Relaxed structures: TiO2

In TiO2, one Ti atom in 12 (6-fold site) was replaced by Zr or Er. All runs used one cell of 36 atoms, in which the atoms and the lattice relaxed.

TiO2 (C2/m), relaxed in PBEsol:
{"group": "C2/m", "cell": {"a": 12.16, "b": 3.73, "c": 6.533, "beta": 106.96}, "sites": [["O", "4i", 0.0583, 0, 0.8699], ["O", "4i", 0.1338, 0, 0.5034], ["O", "4i", 0.1383, 0.5, 0.2051], ["O", "4i", 0.2362, 0.5, 0.8482], ["Ti", "4i", 0.1009, 0, 0.2085], ["Ti", "4i", 0.1951, 0, 0.7836]]}

TiO2 (C2/m), relaxed in r2SCAN0:
{"group": "C2/m", "cell": {"a": 12.104, "b": 3.712, "c": 6.503, "beta": 106.99}, "sites": [["O", "4i", 0.0584, 0, 0.8711], ["O", "4i", 0.1332, 0, 0.5039], ["O", "4i", 0.1386, 0.5, 0.2058], ["O", "4i", 0.2362, 0.5, 0.8466], ["Ti", "4i", 0.1006, 0, 0.209], ["Ti", "4i", 0.1948, 0, 0.7823]]}

Zr substituting for Ti (6-fold site) in TiO2 (C2/m), 1 in 12, relaxed in PBEsol:
36
Lattice="1.9219 -3.7499 -6.2914 -4.2043 1.8736 -6.289 6.1274 5.6247 -0.0012" pbc="T T T"
O -0.924 0.076 -11.271
Zr -1.466 -1.877 -11.249
Ti 1.072 0.026 -11.217
O 1.256 0.016 -9.458
O 1.264 3.735 -9.445
O 4.384 3.815 -9.288
Ti -1.388 1.88 -7.66
O 0.612 -1.871 -7.61
Ti 1.092 -0.002 -7.608
O 0.626 1.873 -7.578
Ti 1.087 3.748 -7.597
Ti 4.717 3.749 -7.58
O 5.082 1.865 -7.332
O -1.002 0.015 -7.209
O -3.257 1.869 -7.167
O -1.006 3.741 -7.231
O 2.884 -0.004 -7.113
O 2.862 3.753 -7.062
O 6.974 1.872 -5.573
O 0.984 -0.021 -5.475
O 0.965 3.769 -5.459
O 4.882 0.016 -5.354
O -1.226 1.877 -5.323
O 4.881 3.729 -5.346
Ti -0.843 -0.019 -4.953
Ti 2.774 0.022 -4.983
O 3.235 1.872 -5.014
Ti 2.758 3.724 -4.969
Ti 5.23 1.866 -4.907
O 3.278 5.545 -4.944
O -0.655 -0.005 -3.197
O 2.629 0.023 -3.124
O 2.577 3.684 -3.12
Ti 2.8 3.743 -1.371
Ti 5.26 5.623 -1.362
O 4.814 3.744 -1.32

Zr substituting for Ti (6-fold site) in TiO2 (C2/m), 1 in 12, relaxed in r2SCAN:
36
Lattice="1.9309 -3.754 -6.3169 -4.211 1.8753 -6.3103 6.1432 5.6308 -0.005" pbc="T T T"
Zr -1.469 -1.879 -11.283
Ti 1.086 0.027 -11.257
O -0.917 0.078 -11.312
O 1.273 0.018 -9.497
O 1.282 3.739 -9.484
O 4.397 3.824 -9.322
Ti -1.391 1.882 -7.693
O 0.618 -1.873 -7.644
Ti 1.106 -0.002 -7.645
O 0.631 1.875 -7.61
Ti 1.101 3.752 -7.634
Ti 4.729 3.754 -7.615
O 5.101 1.867 -7.373
O -1.004 3.744 -7.263
O -1 0.016 -7.238
O -3.262 1.871 -7.188
O 2.895 -0.003 -7.14
O 2.873 3.757 -7.086
O 6.995 1.873 -5.601
O 0.99 -0.023 -5.499
O 0.971 3.775 -5.483
O 4.898 0.017 -5.372
O 4.898 3.732 -5.367
O -1.226 1.878 -5.334
Ti -0.838 -0.02 -4.967
Ti 2.778 0.021 -4.998
O 3.248 1.874 -5.031
Ti 2.761 3.727 -4.984
O 3.29 5.549 -4.959
Ti 5.251 1.868 -4.926
O -0.646 -0.007 -3.211
O 2.63 0.022 -3.136
O 2.577 3.685 -3.133
Ti 2.804 3.747 -1.384
Ti 5.281 5.629 -1.378
O 4.826 3.748 -1.333

Zr substituting for Ti (6-fold site) in TiO2 (C2/m), 1 in 12, relaxed in HSE06:
36
Lattice="1.9219 -3.7447 -6.292 -4.198 1.8705 -6.2874 6.1213 5.6169 -0.0029" pbc="T T T"
O -0.914 0.077 -11.262
Zr -1.466 -1.875 -11.243
Ti 1.078 0.026 -11.202
O 1.268 0.016 -9.459
O 1.277 3.732 -9.447
O 4.381 3.811 -9.282
Ti -1.387 1.877 -7.675
O 0.611 -1.869 -7.618
Ti 1.098 -0.002 -7.609
O 0.622 1.87 -7.587
Ti 1.091 3.742 -7.602
Ti 4.714 3.744 -7.589
O 5.086 1.861 -7.352
O -0.994 0.016 -7.215
O -3.256 1.866 -7.159
O -0.999 3.735 -7.247
O 2.88 -0.001 -7.107
O 2.858 3.745 -7.055
O 6.967 1.868 -5.578
O 0.987 -0.024 -5.48
O 0.966 3.767 -5.465
O 4.873 0.018 -5.338
O -1.226 1.874 -5.304
O 4.873 3.722 -5.341
Ti 2.771 0.021 -4.983
O 3.237 1.869 -5.001
Ti 2.752 3.719 -4.972
Ti -0.839 -0.019 -4.941
Ti 5.23 1.863 -4.897
O 3.28 5.535 -4.937
O -0.645 -0.008 -3.2
O 2.616 0.019 -3.122
O 2.564 3.681 -3.121
Ti 2.797 3.738 -1.39
Ti 5.259 5.615 -1.368
O 4.804 3.738 -1.332

Zr substituting for Ti (6-fold site) in TiO2 (C2/m), 1 in 12, relaxed in r2SCAN0:
36
Lattice="1.9166 -3.7325 -6.2632 -4.1847 1.8642 -6.258 6.103 5.5985 -0.0034" pbc="T T T"
Zr -1.464 -1.869 -11.187
Ti 1.075 0.026 -11.159
O -0.911 0.078 -11.216
O 1.262 0.017 -9.419
O 1.271 3.716 -9.406
O 4.365 3.802 -9.235
O 0.61 -1.863 -7.58
Ti 1.096 -0.002 -7.577
Ti -1.381 1.87 -7.632
Ti 1.091 3.73 -7.567
O 0.624 1.864 -7.547
Ti 4.7 3.732 -7.547
O 5.07 1.855 -7.31
O -0.991 0.015 -7.176
O -0.995 3.723 -7.205
O 2.873 -0.002 -7.075
O -3.243 1.86 -7.127
O 2.851 3.734 -7.021
O 6.945 1.862 -5.556
O 0.984 -0.026 -5.456
O 0.964 3.757 -5.441
O 4.86 0.017 -5.324
O -1.22 1.868 -5.289
O 4.86 3.709 -5.319
Ti 2.761 0.02 -4.96
O 3.226 1.862 -4.984
Ti -0.836 -0.019 -4.925
Ti 5.212 1.856 -4.883
Ti 2.743 3.706 -4.945
O 3.271 5.516 -4.916
O -0.643 -0.006 -3.187
O 2.613 0.02 -3.107
O 2.558 3.666 -3.103
Ti 2.789 3.726 -1.375
Ti 5.246 5.597 -1.364
O 4.791 3.726 -1.324

Er substituting for Ti (6-fold site) in TiO2 (C2/m), 1 in 12, spin-polarized, relaxed in PBEsol:
36
Lattice="1.9304 -3.765 -6.3031 -4.2167 1.8759 -6.2958 6.1485 5.6425 0" pbc="T T T"
Er -1.457 -1.891 -11.287
O -0.895 0.112 -11.289
Ti 1.085 0.03 -11.23
O 1.265 0.025 -9.469
O 1.278 3.732 -9.442
O 4.353 3.881 -9.259
Ti -1.379 1.883 -7.668
O 0.61 -1.877 -7.639
Ti 1.097 -0.008 -7.619
O 0.629 1.874 -7.579
Ti 1.094 3.757 -7.596
Ti 4.732 3.764 -7.583
O 5.096 1.864 -7.399
O -0.998 0.018 -7.203
O -3.27 1.868 -7.207
O -1.006 3.745 -7.229
O 2.891 -0.003 -7.124
O 2.865 3.755 -7.054
O 6.943 1.874 -5.627
O 0.993 -0.037 -5.483
O 0.969 3.786 -5.46
O 4.906 0.02 -5.375
O 4.906 3.728 -5.351
O -1.189 1.879 -5.318
Ti -0.837 -0.034 -4.96
Ti 2.781 0.031 -4.993
O 3.255 1.872 -5.026
Ti 2.763 3.717 -4.971
Ti 5.248 1.867 -4.897
O 3.318 5.512 -4.929
O -0.644 -0.013 -3.204
O 2.65 0.03 -3.126
O 2.577 3.663 -3.118
Ti 2.807 3.749 -1.37
Ti 5.258 5.638 -1.37
O 4.823 3.75 -1.327

Er substituting for Ti (6-fold site) in TiO2 (C2/m), 1 in 12, spin-polarized, relaxed in r2SCAN:
36
Lattice="1.9352 -3.7668 -6.3248 -4.2236 1.8788 -6.3175 6.16 5.6469 -0.0023" pbc="T T T"
Er -1.455 -1.889 -11.323
Ti 1.094 0.036 -11.265
O -0.903 0.111 -11.329
O 1.274 0.031 -9.504
O 1.289 3.739 -9.483
O 4.375 3.875 -9.302
O 0.613 -1.877 -7.667
Ti 1.106 -0.006 -7.652
Ti -1.382 1.886 -7.705
O 0.629 1.878 -7.61
Ti 1.104 3.762 -7.635
Ti 4.738 3.769 -7.621
O 5.111 1.867 -7.423
O -1.008 3.749 -7.262
O -1.001 0.019 -7.233
O -3.274 1.87 -7.216
O 2.897 0.001 -7.148
O 2.873 3.759 -7.082
O 6.968 1.878 -5.639
O 0.994 -0.034 -5.504
O 0.971 3.79 -5.483
O 4.914 0.021 -5.386
O 4.914 3.734 -5.368
O -1.198 1.882 -5.321
Ti -0.834 -0.035 -4.968
Ti 2.782 0.032 -5.008
O 3.261 1.875 -5.041
Ti 2.763 3.722 -4.986
Ti 5.267 1.87 -4.918
O 3.316 5.523 -4.946
O -0.639 -0.018 -3.212
O 2.644 0.03 -3.137
O 2.575 3.665 -3.131
Ti 2.808 3.752 -1.385
Ti 5.271 5.642 -1.377
O 4.832 3.753 -1.336

Er substituting for Ti (6-fold site) in TiO2 (C2/m), 1 in 12, spin-polarized, relaxed in r2SCAN0:
36
Lattice="1.9182 -3.7404 -6.2674 -4.1943 1.8677 -6.2638 6.1138 5.6096 -0.0012" pbc="T T T"
Er -1.453 -1.873 -11.22
Ti 1.078 0.036 -11.164
O -0.907 0.101 -11.226
O 1.261 0.028 -9.422
O 1.271 3.72 -9.405
O 4.358 3.834 -9.228
O 0.606 -1.864 -7.593
Ti 1.094 -0.003 -7.58
Ti -1.377 1.874 -7.643
Ti 1.091 3.738 -7.567
Ti 4.704 3.743 -7.553
O 0.619 1.867 -7.548
O 5.077 1.857 -7.341
O -0.994 0.018 -7.175
O -1 3.727 -7.205
O 2.874 0.002 -7.079
O -3.255 1.861 -7.136
O 2.851 3.737 -7.019
O 6.929 1.866 -5.575
O 0.985 -0.029 -5.461
O 0.963 3.764 -5.442
O 4.869 0.021 -5.328
O -1.207 1.871 -5.274
O 4.87 3.712 -5.321
Ti 2.764 0.028 -4.968
O 3.234 1.864 -4.991
Ti -0.833 -0.03 -4.924
Ti 5.221 1.859 -4.876
Ti 2.745 3.704 -4.949
O 3.284 5.501 -4.906
O -0.637 -0.016 -3.186
O 2.619 0.027 -3.107
O 2.557 3.653 -3.103
Ti 2.791 3.728 -1.377
Ti 5.233 5.607 -1.364
O 4.794 3.73 -1.324
